Relaxed structures: Sn3GeS3Se5

One point defect at a time was put into Sn3GeS3Se5: Sn-on-S antisite (site 1 of 3); Se vacancy (site 2 of 5); Se vacancy (site 3 of 5). The perfect cell has 48 atoms. Its lattice was held, and the atoms relaxed.

A neutral Sn-on-S antisite (site 1 of 3) in Sn3GeS3Se5 (P3m1), 48-atom cell, relaxed in r2SCAN+rVV10:
48
Lattice="3.7091 -6.4243 0 -7.4182 0 0 0 0 -24.4019" pbc="T T T"
Se -3.812 -4.353 -22.872
Se -5.701 -1.078 -22.853
Se -1.922 -1.098 -22.858
Se -0.094 -4.306 -22.823
Se -3.795 -2.393 -20.25
Se -1.983 -5.363 -19.722
Se 1.77 -5.555 -19.649
Se -0.141 -2.257 -19.441
Ge -3.887 -0.43 -19.099
Ge -5.383 -3.227 -18.241
Ge -0.114 -0.094 -18.099
Ge -1.15 -3.866 -17.936
S -4.735 -0.801 -17.024
S -2.952 -3.704 -16.699
S 0.479 -4.231 -16.528
Sn -2.428 -1.266 -15.997
Se -1.82 -5.284 -13.69
Se 1.895 -5.246 -13.666
Se -3.737 -2.051 -13.682
Se 0.039 -2.054 -13.687
Sn -3.682 -6.343 -12.072
Sn 0.015 -6.327 -12.052
Sn -1.831 -3.134 -12.089
Sn 1.798 -3.166 -11.96
S -3.687 -4.186 -10.623
S -0.032 -4.215 -10.566
S -5.545 -0.999 -10.605
S -1.848 -1 -10.63
S -1.895 -5.321 -7.756
S 1.824 -5.319 -7.758
S -3.743 -2.107 -7.756
S -0.035 -2.103 -7.756
Sn -0.038 -6.393 -6.305
Sn 3.671 -6.393 -6.296
Sn -1.893 -3.18 -6.303
Sn 1.817 -3.18 -6.304
Se -3.75 -4.252 -4.696
Se -0.04 -4.255 -4.705
Se -5.603 -1.043 -4.697
Se -1.896 -1.043 -4.697
Se -1.924 -5.369 -1.675
Se 1.736 -5.371 -1.675
Se -0.091 -2.203 -1.685
Se -3.808 -2.164 -1.646
Sn -0.098 -0.041 -0.119
Sn -1.95 -3.243 -0.047
Sn 1.755 -3.242 -0.044
Sn -3.804 -0.026 -0.031

A neutral Sn-on-S antisite (site 1 of 3) in Sn3GeS3Se5 (P3m1), 48-atom cell, relaxed in rVV10:
48
Lattice="3.8087 -6.5969 0 -7.6174 0 0 0 0 -23.7466" pbc="T T T"
Se -3.91 -4.49 -22.181
Se -5.878 -1.088 -22.158
Se -1.935 -1.105 -22.156
Se -0.072 -4.405 -22.117
Se -3.779 -2.388 -19.844
Se -1.927 -5.45 -19.325
Se 1.964 -5.615 -19.196
Se -0.061 -2.222 -19.037
Ge -3.864 -0.348 -18.663
Ge -5.459 -3.235 -17.812
Ge -7.582 -0.019 -17.625
Ge -1.091 -3.884 -17.514
S -4.723 -0.713 -16.563
S -2.932 -3.736 -16.261
S 0.581 -4.219 -16.07
Sn -2.371 -1.241 -15.515
Se -1.935 -5.485 -13.37
Se -3.915 -2.148 -13.353
Se 0.001 -2.144 -13.352
Se 1.895 -5.413 -13.324
Sn -0.058 -6.554 -11.688
Sn 3.768 -6.563 -11.708
Sn -1.96 -3.262 -11.747
Sn 1.764 -3.307 -11.523
S -3.851 -4.359 -10.229
S -0.127 -4.385 -10.173
S -5.772 -1.07 -10.201
S -1.967 -1.078 -10.249
S -2.002 -5.506 -7.609
S 1.828 -5.501 -7.613
S -3.894 -2.204 -7.608
S -0.086 -2.194 -7.608
Sn -1.993 -3.305 -6.136
Sn 1.816 -3.305 -6.137
Sn -3.896 -0.008 -6.141
Sn -0.09 -0.007 -6.123
Se -3.9 -4.403 -4.494
Se -0.09 -4.412 -4.514
Se -5.8 -1.11 -4.496
Se -1.997 -1.111 -4.497
Se -1.955 -5.502 -1.701
Se 1.769 -5.51 -1.708
Se -0.096 -2.287 -1.72
Se -3.901 -2.214 -1.656
Sn -0.09 -0.047 -0.167
Sn -1.997 -3.327 -0.019
Sn 1.813 -3.325 -0.037
Sn -3.899 -0.021 0

A neutral Se vacancy (site 2 of 5) in Sn3GeS3Se5 (P3m1), 48-atom cell, relaxed in r2SCAN+rVV10:
47
Lattice="3.7091 -6.4243 0 -7.4182 0 0 0 0 -24.4019" pbc="T T T"
Sn -5.516 -3.239 -24.269
Sn -3.414 -0.17 -23.824
Se -3.654 -4.315 -22.709
Se -0.087 -4.083 -22.633
Se -5.781 -1.095 -22.633
Se -1.969 -5.288 -19.615
Se 1.723 -5.297 -19.636
Se -3.824 -2.055 -19.636
Se -0.176 -2.04 -19.615
Ge -0.129 -6.35 -18.164
Ge 3.58 -6.349 -18.165
Ge -1.985 -3.138 -18.165
Ge 1.717 -3.133 -18.189
S -3.825 -4.216 -16.861
S -0.125 -4.212 -16.852
S -5.688 -0.998 -16.852
S -1.999 -0.987 -16.843
Se -1.9 -5.327 -13.819
Se 1.809 -5.325 -13.819
Se -3.756 -2.116 -13.819
Se -0.048 -2.114 -13.819
Sn -0.042 -6.4 -12.214
Sn 3.667 -6.4 -12.213
Sn -1.897 -3.188 -12.213
Sn 1.812 -3.188 -12.213
S -3.746 -4.262 -10.755
S -0.038 -4.261 -10.755
S -5.601 -1.049 -10.755
S -1.893 -1.048 -10.755
S -1.791 -5.39 -7.747
S 1.918 -5.387 -7.748
S -3.648 -2.179 -7.748
S 0.062 -2.177 -7.743
Sn -5.494 -3.253 -6.293
Sn -1.79 -3.25 -6.293
Sn -7.353 -0.037 -6.293
Sn -3.643 -0.038 -6.299
Se -3.631 -4.328 -4.679
Se 0.073 -4.322 -4.683
Se -5.493 -1.115 -4.683
Se -1.793 -1.106 -4.684
Se 0.064 -2.178 -1.564
Se -1.438 -5.594 -1.468
Se 1.96 -5.397 -1.465
Se -3.619 -2.211 -1.465
Sn -3.491 -6.384 -0.103
Sn -1.781 -3.421 -0.103

A neutral Se vacancy (site 2 of 5) in Sn3GeS3Se5 (P3m1), 48-atom cell, relaxed in rVV10:
47
Lattice="3.8087 -6.5969 0 -7.6174 0 0 0 0 -23.7466" pbc="T T T"
Sn -5.638 -3.342 -23.572
Sn -3.518 -0.168 -23.033
Se -3.742 -4.436 -21.971
Se -0.083 -4.163 -21.869
Se -5.958 -1.145 -21.869
Se -2.049 -5.414 -19.152
Se 1.716 -5.429 -19.205
Se -3.962 -2.07 -19.205
Se -0.291 -2.031 -19.174
Ge -0.168 -6.5 -17.666
Ge 3.635 -6.491 -17.666
Ge -2.083 -3.201 -17.666
Ge 1.703 -3.182 -17.738
S -3.975 -4.302 -16.348
S -0.151 -4.283 -16.332
S -5.889 -1.026 -16.332
S -2.119 -0.976 -16.304
Se -1.957 -5.467 -13.561
Se 1.852 -5.456 -13.552
Se -3.87 -2.174 -13.552
Se -0.063 -2.162 -13.55
Sn -0.045 -6.571 -11.92
Sn 3.761 -6.57 -11.914
Sn -1.951 -3.271 -11.914
Sn 1.857 -3.271 -11.906
S -3.835 -4.383 -10.431
S -0.037 -4.38 -10.433
S -5.747 -1.076 -10.433
S -1.945 -1.076 -10.431
S -1.804 -5.555 -7.621
S 2.007 -5.548 -7.623
S -3.713 -2.262 -7.623
S 0.098 -2.255 -7.613
Sn -3.702 -0.062 -6.159
Sn -5.599 -3.364 -6.139
Sn -1.799 -3.36 -6.141
Sn -7.511 -0.061 -6.141
Se -3.681 -4.472 -4.489
Se 0.121 -4.466 -4.499
Se -5.593 -1.17 -4.499
Se -1.806 -1.156 -4.502
Se 0.1 -2.257 -1.57
Se -1.443 -5.764 -1.435
Se 2.011 -5.578 -1.429
Se -3.685 -2.251 -1.429
Sn -3.564 -6.573 -0.074
Sn -1.803 -3.522 -0.074

A neutral Se vacancy (site 3 of 5) in Sn3GeS3Se5 (P3m1), 48-atom cell, spin-polarized, relaxed in r2SCAN+rVV10:
47
Lattice="3.7091 -6.4243 0 -7.4182 0 0 0 0 -24.4019" pbc="T T T"
Sn -5.527 -3.23 -24.306
Sn -1.817 -3.231 -24.308
Sn -7.381 -0.019 -24.308
Sn -3.671 -0.019 -24.309
Se -3.668 -4.304 -22.692
Se 0.041 -4.306 -22.694
Se -5.52 -1.09 -22.694
Se -1.811 -1.093 -22.694
Se -1.717 -5.43 -19.518
Se 1.998 -5.444 -19.53
Se -3.558 -2.218 -19.53
Se 0.171 -2.238 -19.55
Ge -5.404 -3.303 -18.081
Ge -1.69 -3.282 -18.086
Ge -7.274 -0.107 -18.087
Ge -3.565 -0.081 -18.081
S -3.584 -4.352 -16.771
S -1.633 -1.197 -16.762
S 0.156 -4.343 -16.748
S -5.431 -1.172 -16.747
Se 1.944 -5.567 -13.886
Se -3.478 -2.108 -13.886
Se -1.911 -5.319 -13.823
Sn 1.578 -3.051 -12.741
Sn -0.063 -6.386 -12.255
Sn -3.776 -6.211 -12.019
Sn -2.071 -3.258 -12.019
S -0.132 -4.236 -10.82
S -4.08 -4.066 -10.806
S -5.668 -0.977 -10.82
S -1.906 -1.039 -10.733
S -1.975 -5.282 -7.781
S 1.74 -5.29 -7.779
S -3.819 -2.071 -7.779
S -0.103 -2.08 -7.777
Sn -0.11 -6.359 -6.325
Sn 3.602 -6.36 -6.323
Sn -1.962 -3.148 -6.323
Sn 1.747 -3.148 -6.323
Se -3.816 -4.219 -4.715
Se -0.104 -4.223 -4.715
Se -5.666 -1.007 -4.715
Se -1.958 -1.009 -4.716
Se -1.824 -5.368 -1.521
Se 1.887 -5.369 -1.52
Se -3.677 -2.158 -1.52
Se 0.033 -2.158 -1.52
